Computed properties of Zn4NiAgGa2 (P4/mmm)

This crystal was modelled from Pd4NiCuGa2 (P4/mmm) by replacing Pd by Zn, then replacing Cu by Ag.

Method
The geometry is from r2SCAN (our DFT code, 500 eV cutoff) under symmetry constraints. Single-point runs followed with the hybrid HSE06 (our DFT code). Values from PBEsol (our DFT code) and the machine-learned potential SevenNet-l3i5 follow a separate relaxation.

Computing times, on virtual CPUs of a shared AMD EPYC server
Method | k-points | One run
r2SCAN (our DFT code) | 9×9×8 | 75 s on 1 CPU
r2SCAN (VASP) | 9×9×8 | not given
PBEsol (our DFT code) | 9×9×8 | 50 s on 1 CPU
MGGAC (VASP) | 9×9×8 | not given
r2SCAN (our DFT code, second run) | 9×9×8 | 44 s on 1 CPU
HISS (our DFT code) | 7×7×7 | 1.8 min on 6 CPUs
HSE06 (our DFT code) | 7×7×7 | 94 s on 6 CPUs
SevenNet-l3i5 | n/a | under 1 s on 1 CPU
One run is the wall time to compute the 8-atom cell from scratch, at fixed geometry with those k-points, plus any analysis of its bands, orbitals and charges, which differs between methods.

A machine-learned potential finds that this structure, once disturbed, distorts and gains at least 47 meV per atom. The properties listed below are for a state with no moment on Ni. HSE06 tends to make a metal's bands too wide and its moments too large, so a GGA is often nearer to measurement. The density of states is a broadened average over interpolated bands, and can be 20% or more from the value at the Fermi level itself.

Structure
The crystal is tetragonal (P4/mmm). Its primitive cell in JSON:
{"lattice_angstrom": [[4.7816, 0.0, 0.0], [0.0, 4.7816, 0.0], [0.0, 0.0, 5.1877]], "species": ["Ni", "Ag", "Ga", "Ga", "Zn", "Zn", "Zn", "Zn"], "fractional": [[0.0, 0.0, 0.0], [0.5, 0.5, 0.5], [0.0, 0.0, 0.5], [0.5, 0.5, 0.0], [0.0, 0.5, 0.2417], [0.0, 0.5, 0.7583], [0.5, 0.0, 0.2417], [0.5, 0.0, 0.7583]]}

Properties
Formation energy (eV/atom): r2SCAN gives 0.036, PBEsol gives −0.006, SevenNet-l3i5 gives −0.036
Volume per atom (Å³): r2SCAN gives 14.83, PBEsol gives 14.58, SevenNet-l3i5 gives 15.29
Density of states at E_F (states/eV per atom): r2SCAN gives 0.33, HSE06 gives 0.25, PBEsol gives 0.35
Highest phonon at Γ (cm⁻¹): PBEsol gives 236, SevenNet-l3i5 gives 222

It has no band gap in r2SCAN. It has none in HISS or HSE06 either.

Stability
At 0 K, PBEsol finds it unstable against strain. In r2SCAN it is unstable against its elements.